Relaxed structures: UFeGa5

In UFeGa5, every U atom was replaced by Y, La, Er or Lu. Each began in the structure of UFeGa5, and the atoms and the lattice relaxed within its symmetry.

LaFeGa5 (P4/mmm), not the ground state, relaxed in PBEsol (doubtful):
{"group": "P4/mmm", "cell": {"a": 4.275, "c": 6.96}, "sites": [["Fe", "1b", 0, 0, 0.5], ["Ga", "1c", 0.5, 0.5, 0], ["Ga", "4i", 0, 0.5, 0.3193], ["La", "1a", 0, 0, 0]]}

LaFeGa5 (P4/mmm), held on the lattice of UFeGa5, relaxed in PBEsol:
{"group": "P4/mmm", "cell": {"a": 4.2, "c": 6.593}, "sites": [["Fe", "1b", 0, 0, 0.5], ["Ga", "1c", 0.5, 0.5, 0], ["Ga", "4i", 0, 0.5, 0.3149], ["La", "1a", 0, 0, 0]]}
